Crystal record: KNaAu2 (P4/mmm)

This crystal was modelled from CsRbAu2 (P4/mmm; itself made from CsAu by substitution) by replacing Rb by Na, then replacing Cs by K.

Method
We optimised the atoms and lattice with plane-wave PBE in VASP, keeping the symmetry. For comparison we relaxed it with the machine-learned potential MACE-MPA-0 and LDA (GPAW).

Computing times, on virtual CPUs of a shared server
Method | k-points | One run
PBE (VASP) | 9×9×4 | not given
LDA (GPAW) | 9×9×4 | 47 s on 2 CPUs
MACE-MPA-0 | n/a | under 1 s on 1 CPU
One run is the wall time to compute the 4-atom cell from scratch, at fixed geometry with those k-points, plus any analysis of its bands, orbitals and charges, which differs between methods.

The density of states is a broadened average over interpolated bands, and can be 20% or more from the value at the Fermi level itself. The orbitals' densities at the program's own Fermi level add up to more than the PBE density of states. Two such values in three are over 10% too low, and some by half.

Properties
Property | PBE | MACE-MPA-0 | LDA
Formation energy (eV/atom) | −0.256 | −0.277 | −0.164
Volume per atom (Å³) | 26.88 | 27.00 | 22.71
Bulk modulus (GPa) | 20 | 20 | n/a
Density of states within 0.4 eV of E_F (states/eV per atom) | 0.15 | n/a | 0.16
Shear modulus (GPa) | 10 | 10 | n/a

It has no band gap in PBE, and the states at the Fermi level are mainly Au s and Au p.

Stability
At 0 K, PBE finds no imaginary vibration at the zone centre, though MACE-MPA-0 finds a vibration that is very soft or unstable.

Structure
The crystal is tetragonal (P4/mmm). Its primitive cell in POSCAR format:
KNaAu2
1.0
3.7763 0 0
0 3.7763 0
0 0 7.5398
Na K Au
1 1 2
Direct
0 0 0
0 0 0.5
0.5 0.5 0.2009
0.5 0.5 0.7991